Relaxed structures: Rb2In2PbSn

In Rb2In2PbSn, a fraction x of the Rb atoms was replaced by K. Every composition used one cell of 12 atoms with 4 of these sites, and the atoms and the lattice relaxed.

Rb2In2PbSn (P4mm), relaxed in PBEsol (our DFT code):
{"group": "P4mm", "cell": {"a": 4.907, "c": 8.836}, "sites": [["In", "2c", 0, 0.5, 0.6652], ["Pb", "1a", 0, 0, 0.4532], ["Rb", "1a", 0, 0, 0], ["Rb", "1b", 0.5, 0.5, 0.322], ["Sn", "1b", 0.5, 0.5, 0.8668]]}

Rb2In2PbSn (P4mm), relaxed in MS-PBEl (VASP):
{"group": "P4mm", "cell": {"a": 4.99, "c": 9.196}, "sites": [["In", "2c", 0, 0.5, 0.6644], ["Pb", "1a", 0, 0, 0.4616], ["Rb", "1a", 0, 0, 0.9981], ["Rb", "1b", 0.5, 0.5, 0.3257], ["Sn", "1b", 0.5, 0.5, 0.8581]]}

Rb2In2PbSn (P4mm), relaxed in r2SCAN+rVV10 (our DFT code):
{"group": "P4mm", "cell": {"a": 4.917, "c": 8.815}, "sites": [["In", "2c", 0, 0.5, 0.6648], ["Pb", "1b", 0.5, 0.5, 0.4527], ["Rb", "1a", 0, 0, 0.3201], ["Rb", "1b", 0.5, 0.5, 0.0031], ["Sn", "1a", 0, 0, 0.8667]]}

Rb2In2PbSn (P4mm), relaxed in HSE06 (our DFT code):
{"group": "P4mm", "cell": {"a": 4.952, "c": 9.028}, "sites": [["In", "2c", 0, 0.5, 0.6651], ["Pb", "1a", 0, 0, 0.4574], ["Rb", "1a", 0, 0, 0.0007], ["Rb", "1b", 0.5, 0.5, 0.3211], ["Sn", "1b", 0.5, 0.5, 0.8629]]}

Rb2In2PbSn (P4mm), relaxed in BLYP (SIESTA):
{"group": "P4mm", "cell": {"a": 5.206, "c": 9.194}, "sites": [["In", "2c", 0, 0.5, 0.6653], ["Pb", "1b", 0.5, 0.5, 0.4534], ["Rb", "1a", 0, 0, 0.3219], ["Rb", "1b", 0.5, 0.5, 0.9995], ["Sn", "1a", 0, 0, 0.867]]}

KRb3In4Pb2Sn2 (I4mm), relaxed in PBEsol (our DFT code):
{"group": "I4mm", "cell": {"a": 6.92, "c": 17.538}, "sites": [["In", "8c", 0.2489, 0.2489, 0.3333], ["K", "2a", 0, 0, 0.9941], ["Pb", "2a", 0, 0, 0.225], ["Pb", "2a", 0, 0, 0.7274], ["Rb", "2a", 0, 0, 0.5023], ["Rb", "4b", 0, 0.5, 0.1599], ["Sn", "4b", 0, 0.5, 0.4354]]}

KRb3In4Pb2Sn2 (I4mm), relaxed in r2SCAN+rVV10 (our DFT code):
{"group": "I4mm", "cell": {"a": 6.932, "c": 17.499}, "sites": [["In", "8c", 0.2488, 0.2488, 0.3331], ["K", "2a", 0, 0, 0.9951], ["Pb", "2a", 0, 0, 0.2245], ["Pb", "2a", 0, 0, 0.7273], ["Rb", "2a", 0, 0, 0.5039], ["Rb", "4b", 0, 0.5, 0.1593], ["Sn", "4b", 0, 0.5, 0.4353]]}

KRb3In4Pb2Sn2 (I4mm), relaxed in HSE06 (our DFT code):
{"group": "I4mm", "cell": {"a": 6.982, "c": 17.917}, "sites": [["In", "8c", 0.2489, 0.2489, 0.3333], ["K", "2a", 0, 0, 0.9938], ["Pb", "2a", 0, 0, 0.2273], ["Pb", "2a", 0, 0, 0.7296], ["Rb", "2a", 0, 0, 0.5027], ["Rb", "4b", 0, 0.5, 0.1593], ["Sn", "4b", 0, 0.5, 0.4335]]}

RbKIn2PbSn (Imm2), relaxed in PBEsol (our DFT code):
{"group": "Imm2", "cell": {"a": 6.899, "b": 6.901, "c": 17.382}, "sites": [["In", "8e", 0.2477, 0.25, 0.8327], ["K", "2a", 0, 0, 0.4956], ["K", "2b", 0, 0.5, 0.165], ["Pb", "2a", 0, 0, 0.2254], ["Pb", "2a", 0, 0, 0.7227], ["Rb", "2a", 0, 0, 0.0031], ["Rb", "2b", 0, 0.5, 0.6578], ["Sn", "2b", 0, 0.5, 0.4346], ["Sn", "2b", 0, 0.5, 0.9374]]}

RbKIn2PbSn (Imm2), relaxed in MS-PBEl (VASP):
{"group": "Imm2", "cell": {"a": 7.006, "b": 7.008, "c": 18.061}, "sites": [["In", "8e", 0.2497, 0.2484, 0.1677], ["K", "2a", 0, 0, 0.5051], ["K", "2b", 0, 0.5, 0.3324], ["Pb", "2a", 0, 0, 0.2729], ["Pb", "2a", 0, 0, 0.7708], ["Rb", "2a", 0, 0, 0.9966], ["Rb", "2b", 0, 0.5, 0.8411], ["Sn", "2b", 0, 0.5, 0.0696], ["Sn", "2b", 0, 0.5, 0.5685]]}

RbKIn2PbSn (Imm2), relaxed in r2SCAN+rVV10 (our DFT code):
{"group": "Imm2", "cell": {"a": 6.909, "b": 6.913, "c": 17.33}, "sites": [["In", "8e", 0.2475, 0.2501, 0.8325], ["K", "2a", 0, 0, 0.4967], ["K", "2b", 0, 0.5, 0.1647], ["Pb", "2a", 0, 0, 0.2252], ["Pb", "2a", 0, 0, 0.7222], ["Rb", "2a", 0, 0, 0.0045], ["Rb", "2b", 0, 0.5, 0.657], ["Sn", "2b", 0, 0.5, 0.4345], ["Sn", "2b", 0, 0.5, 0.9376]]}

RbKIn2PbSn (Imm2), relaxed in HSE06 (our DFT code):
{"group": "Imm2", "cell": {"a": 6.96, "b": 6.962, "c": 17.725}, "sites": [["In", "8e", 0.2478, 0.25, 0.8326], ["K", "2a", 0, 0, 0.4959], ["K", "2b", 0, 0.5, 0.1647], ["Pb", "2a", 0, 0, 0.2273], ["Pb", "2a", 0, 0, 0.7248], ["Rb", "2a", 0, 0, 0.0039], ["Rb", "2b", 0, 0.5, 0.657], ["Sn", "2b", 0, 0.5, 0.4328], ["Sn", "2b", 0, 0.5, 0.9354]]}

RbKIn2PbSn (Imm2), relaxed in BLYP (SIESTA):
{"group": "Imm2", "cell": {"a": 7.302, "b": 7.305, "c": 18.043}, "sites": [["In", "8e", 0.2484, 0.25, 0.8327], ["K", "2a", 0, 0, 0.4952], ["K", "2b", 0, 0.5, 0.165], ["Pb", "2a", 0, 0, 0.2251], ["Pb", "2a", 0, 0, 0.7226], ["Rb", "2a", 0, 0, 0.003], ["Rb", "2b", 0, 0.5, 0.6577], ["Sn", "2b", 0, 0.5, 0.4351], ["Sn", "2b", 0, 0.5, 0.9376]]}

RbK3In4Pb2Sn2 (I4mm), relaxed in PBEsol (our DFT code):
{"group": "I4mm", "cell": {"a": 6.88, "c": 17.2}, "sites": [["In", "8c", 0.2489, 0.2489, 0.8322], ["K", "2a", 0, 0, 0.4971], ["K", "4b", 0, 0.5, 0.1624], ["Pb", "2a", 0, 0, 0.2234], ["Pb", "2a", 0, 0, 0.7206], ["Rb", "2a", 0, 0, 0.0037], ["Sn", "4b", 0, 0.5, 0.437]]}

RbK3In4Pb2Sn2 (I4mm), relaxed in r2SCAN+rVV10 (our DFT code):
{"group": "I4mm", "cell": {"a": 6.89, "c": 17.149}, "sites": [["In", "8c", 0.2488, 0.2488, 0.832], ["K", "2a", 0, 0, 0.4979], ["K", "4b", 0, 0.5, 0.1621], ["Pb", "2a", 0, 0, 0.2232], ["Pb", "2a", 0, 0, 0.72], ["Rb", "2a", 0, 0, 0.0049], ["Sn", "4b", 0, 0.5, 0.437]]}

RbK3In4Pb2Sn2 (I4mm), relaxed in HSE06 (our DFT code):
{"group": "I4mm", "cell": {"a": 6.942, "c": 17.524}, "sites": [["In", "8c", 0.2489, 0.2489, 0.8321], ["K", "2a", 0, 0, 0.4977], ["K", "4b", 0, 0.5, 0.162], ["Pb", "2a", 0, 0, 0.2252], ["Pb", "2a", 0, 0, 0.7225], ["Rb", "2a", 0, 0, 0.0047], ["Sn", "4b", 0, 0.5, 0.435]]}

K2In2PbSn (P4mm), relaxed in r2SCAN (our DFT code):
{"group": "P4mm", "cell": {"a": 4.893, "c": 8.574}, "sites": [["In", "2c", 0, 0.5, 0.6651], ["K", "1a", 0, 0, 0.3235], ["K", "1b", 0.5, 0.5, 0.9988], ["Pb", "1b", 0.5, 0.5, 0.4434], ["Sn", "1a", 0, 0, 0.8763]]}

K2In2PbSn (P4mm), relaxed in PBEsol (our DFT code):
{"group": "P4mm", "cell": {"a": 4.852, "c": 8.505}, "sites": [["In", "2c", 0, 0.5, 0.6654], ["K", "1a", 0, 0, 0.9986], ["K", "1b", 0.5, 0.5, 0.3226], ["Pb", "1a", 0, 0, 0.442], ["Sn", "1b", 0.5, 0.5, 0.8782]]}

K2In2PbSn (P4mm), relaxed in MS-PBEl (VASP):
{"group": "P4mm", "cell": {"a": 4.921, "c": 8.786}, "sites": [["In", "2c", 0, 0.5, 0.6659], ["K", "1a", 0, 0, 0.3223], ["K", "1b", 0.5, 0.5, 0.9979], ["Pb", "1b", 0.5, 0.5, 0.4495], ["Sn", "1a", 0, 0, 0.8708]]}

K2In2PbSn (P4mm), relaxed in r2SCAN+rVV10 (our DFT code):
{"group": "P4mm", "cell": {"a": 4.857, "c": 8.474}, "sites": [["In", "2c", 0, 0.5, 0.665], ["K", "1a", 0, 0, 0.0002], ["K", "1b", 0.5, 0.5, 0.3224], ["Pb", "1a", 0, 0, 0.441], ["Sn", "1b", 0.5, 0.5, 0.8785]]}

K2In2PbSn (P4mm), relaxed in HSE06 (our DFT code):
{"group": "P4mm", "cell": {"a": 4.895, "c": 8.655}, "sites": [["In", "2c", 0, 0.5, 0.6654], ["K", "1a", 0, 0, 0.0002], ["K", "1b", 0.5, 0.5, 0.3209], ["Pb", "1a", 0, 0, 0.4458], ["Sn", "1b", 0.5, 0.5, 0.8747]]}

K2In2PbSn (P4mm), relaxed in BLYP (SIESTA):
{"group": "P4mm", "cell": {"a": 5.128, "c": 8.796}, "sites": [["In", "2c", 0, 0.5, 0.6656], ["K", "1a", 0, 0, 0.9984], ["K", "1b", 0.5, 0.5, 0.322], ["Pb", "1a", 0, 0, 0.4407], ["Sn", "1b", 0.5, 0.5, 0.8799]]}
